Relaxed structures: Ag3Zn

One point defect at a time was put into Ag3Zn: Zn vacancy; Ag vacancy; Zn-on-Ag antisite. The perfect cell has 32 atoms. Its lattice was held, and the atoms relaxed.

A neutral Zn vacancy in Ag3Zn (Pm-3m), 32-atom cell, relaxed in PBEsol (VASP):
{"group": "Pm-3m", "cell": {"a": 7.998}, "sites": [["Ag", "12i", 0, 0.2483, 0.2483], ["Ag", "12j", 0.2496, 0.2496, 0.5], ["Zn", "1b", 0.5, 0.5, 0.5], ["Zn", "3c", 0, 0.5, 0.5], ["Zn", "3d", 0, 0, 0.5]]}

A neutral Ag vacancy in Ag3Zn (Pm-3m), 32-atom cell, relaxed in PBEsol (VASP):
{"group": "P4/mmm", "cell": {"a": 7.998, "c": 7.998}, "sites": [["Ag", "1b", 0, 0, 0.5], ["Ag", "1c", 0.5, 0.5, 0], ["Ag", "1d", 0.5, 0.5, 0.5], ["Ag", "2e", 0, 0.5, 0.5], ["Ag", "2f", 0, 0.5, 0], ["Ag", "8s", 0, 0.246, 0.2422], ["Ag", "8t", 0.2489, 0.5, 0.2515], ["Zn", "4j", 0.2487, 0.2487, 0], ["Zn", "4k", 0.2462, 0.2462, 0.5]]}

A neutral Zn-on-Ag antisite in Ag3Zn (Pm-3m), 32-atom cell, relaxed in PBEsol (VASP):
{"group": "P4/mmm", "cell": {"a": 7.998, "c": 7.998}, "sites": [["Ag", "1b", 0, 0, 0.5], ["Ag", "1c", 0.5, 0.5, 0], ["Ag", "1d", 0.5, 0.5, 0.5], ["Ag", "2e", 0, 0.5, 0.5], ["Ag", "2f", 0, 0.5, 0], ["Ag", "8s", 0, 0.2473, 0.2445], ["Ag", "8t", 0.2491, 0.5, 0.2513], ["Zn", "1a", 0, 0, 0], ["Zn", "4j", 0.2528, 0.2528, 0], ["Zn", "4k", 0.2488, 0.2488, 0.5]]}
